Monoclinic Pb2Ti3O8 from first principles

The starting structure is a calculated one, made by putting other elements into a structure from the Materials Project or the Crystallography Open Database and relaxing it with the learned potential PET-OMat.

How was it computed?
We optimised the atoms and lattice with plane-wave HSE06 in our DFT code, keeping the symmetry. We then ran G0W0@r2SCAN (VASP) on the result. For comparison we relaxed it with r2SCAN (our DFT code).

Computing times, on virtual CPUs of a shared AMD EPYC server
Method | k-points | One run
HSE06 (our DFT code) | 5×5×5 | 64 s on 4 CPUs
r2SCAN (our DFT code) | 5×5×5 | 81 s on 1 CPU
r2SCAN+rVV10 (our DFT code) | 5×5×5 | 31 s on 1 CPU
HISS (our DFT code) | 3×3×3 | 69 s on 1 CPU
G0W0@r2SCAN (VASP) | 4×4×4 | not given
One run is the wall time to compute the 13-atom cell from scratch, at fixed geometry with those k-points, plus any analysis of its bands, orbitals and charges, which differs between methods.

The G0W0@r2SCAN gap is rough, as its basis and k-mesh aren't fully converged. Spin-orbit coupling is left out of the properties listed below, though the crystal holds Pb.

What does the calculation predict?
Method | Band gap (eV) | Formation energy (eV/atom) | Volume per atom (Å³) | Harmonic-mean electron mass (m_e)
HSE06 | 3.15 | −2.570 | 14.19 | n/a
G0W0@r2SCAN | 3.59 | n/a | n/a | n/a
r2SCAN | 2.00 | −2.708 | 13.89 | 1.431

In HSE06 the gap is indirect.

What is known of its stability?
At 0 K, PBEsol in our DFT code finds no imaginary vibration at the zone centre.

Where are the atoms?
The crystal is monoclinic (C2/m). Its primitive cell in extended XYZ format, in Å:
13
Lattice="6.3933 -2.9878 0.0785 6.3932 2.9878 0.0785 -1.7961 0 4.8056" pbc="T T T"
O 0.335 0 1.918
O 10.656 0 3.045
O 4.242 0 2.663
O 6.748 0 2.3
O 5.886 -1.617 4.376
O 5.105 1.617 0.587
O 5.105 -1.617 0.587
O 5.886 1.617 4.376
Ti 0 0 0
Ti 5.495 -1.451 2.481
Ti 5.495 1.451 2.481
Pb 2.408 0 4.094
Pb 8.582 0 0.869